Relaxed structures: In2GaAs3

The outermost plane of As on both faces of a (11-20) film of In2GaAs3 was replaced by N, P or Sb. The film has 30 atoms in its cell. They relaxed, at the in-plane lattice that an earlier step gave it.

A (11-20) film of In2GaAs3, about 11 Å thick ({110} on the underlying cubic axes), relaxed in PBE:
30
Lattice="10.4807 0 0 0 7.3991 0 0 0 21.5479" pbc="T T F"
As 7.043 1.144 6.133
As 3.332 6.079 6.171
As 0.207 3.708 6.49
In 4.491 0.957 6.857
In 8.089 3.429 6.93
Ga 1.077 5.947 7.129
In 7.836 0.128 8.504
In 4.191 5.044 8.51
As 3.318 2.539 8.616
As 6.869 5.049 8.603
As 0.042 0.139 8.724
Ga 0.818 2.59 8.655
In 4.281 1.313 10.774
As 6.957 1.291 10.774
As 0.064 3.793 10.774
In 7.835 3.811 10.774
As 3.323 6.218 10.774
Ga 0.823 6.251 10.774
As 0.042 0.139 12.824
As 3.318 2.539 12.932
Ga 0.818 2.59 12.893
As 6.869 5.049 12.945
In 7.836 0.128 13.044
In 4.191 5.044 13.038
Ga 1.077 5.947 14.418
In 8.089 3.429 14.618
In 4.491 0.957 14.69
As 0.207 3.708 15.058
As 7.043 1.144 15.415
As 3.332 6.079 15.377

A (11-20) film of In2GaAs3, about 11 Å thick ({110} on the underlying cubic axes), with N for the outermost As, relaxed in PBE:
30
Lattice="10.4807 0 0 0 7.3991 0 0 0 22.2712" pbc="T T F"
As 0.229 3.735 6.895
N 6.768 1.206 7.281
In 7.911 3.047 7.337
N 3.368 6.379 7.36
In 4.65 0.756 7.483
Ga 1.495 6.082 7.55
In 7.809 0.056 8.807
As 3.296 2.567 8.926
As 6.844 4.976 8.879
In 4.184 5.064 8.9
As 0.047 0.18 9.009
Ga 0.786 2.625 9.041
As 6.974 1.215 11.136
In 4.281 1.384 11.136
In 7.781 3.783 11.136
As 0.025 3.857 11.136
Ga 0.783 6.327 11.136
As 3.29 6.274 11.136
Ga 0.786 2.625 13.23
As 0.047 0.18 13.262
As 3.296 2.567 13.345
As 6.844 4.976 13.392
In 4.184 5.064 13.371
In 7.809 0.056 13.464
Ga 1.495 6.082 14.721
In 4.65 0.756 14.788
In 7.911 3.047 14.934
N 3.368 6.379 14.911
N 6.768 1.206 14.99
As 0.229 3.735 15.377

A (11-20) film of In2GaAs3, about 11 Å thick ({110} on the underlying cubic axes), with P for the outermost As, relaxed in PBE:
30
Lattice="10.4807 0 0 0 7.3991 0 0 0 22.2712" pbc="T T F"
P 7.002 1.164 6.634
P 3.334 6.121 6.678
As 0.207 3.716 6.851
In 4.52 0.918 7.272
In 8.076 3.386 7.303
Ga 1.129 5.957 7.501
In 7.835 0.119 8.86
In 4.189 5.041 8.878
As 3.313 2.541 8.971
Ga 0.814 2.595 9.017
As 6.865 5.042 8.955
As 0.042 0.145 9.074
In 4.281 1.321 11.136
As 6.96 1.28 11.136
As 0.057 3.801 11.136
In 7.825 3.808 11.136
As 3.319 6.224 11.136
Ga 0.818 6.262 11.136
As 0.042 0.145 13.197
As 3.313 2.541 13.3
Ga 0.814 2.595 13.254
As 6.865 5.042 13.317
In 7.835 0.119 13.411
In 4.189 5.041 13.393
Ga 1.129 5.957 14.77
In 4.52 0.918 14.999
In 8.076 3.386 14.968
As 0.207 3.716 15.42
P 7.002 1.164 15.637
P 3.334 6.121 15.593

A (11-20) film of In2GaAs3, about 11 Å thick ({110} on the underlying cubic axes), with Sb for the outermost As, relaxed in PBE:
30
Lattice="10.4807 0 0 0 7.3991 0 0 0 22.2712" pbc="T T F"
Sb 7.104 1.124 6.244
Sb 3.322 6.029 6.264
As 0.215 3.687 6.865
In 4.425 1.056 7.119
In 8.117 3.509 7.275
Ga 0.994 5.931 7.474
In 4.195 5.045 8.846
In 7.844 0.135 8.863
As 3.323 2.535 8.996
Ga 0.823 2.573 9.025
As 6.874 5.056 8.983
As 0.046 0.122 9.107
In 4.294 1.286 11.136
As 6.963 1.294 11.136
As 0.07 3.775 11.136
In 7.847 3.807 11.136
Ga 0.836 6.225 11.136
As 3.335 6.197 11.136
As 0.046 0.122 13.164
Ga 0.823 2.573 13.246
As 3.323 2.535 13.275
As 6.874 5.056 13.288
In 7.844 0.135 13.408
In 4.195 5.045 13.425
Ga 0.994 5.931 14.797
In 8.117 3.509 14.996
In 4.425 1.056 15.152
As 0.215 3.687 15.406
Sb 7.104 1.124 16.027
Sb 3.322 6.029 16.007
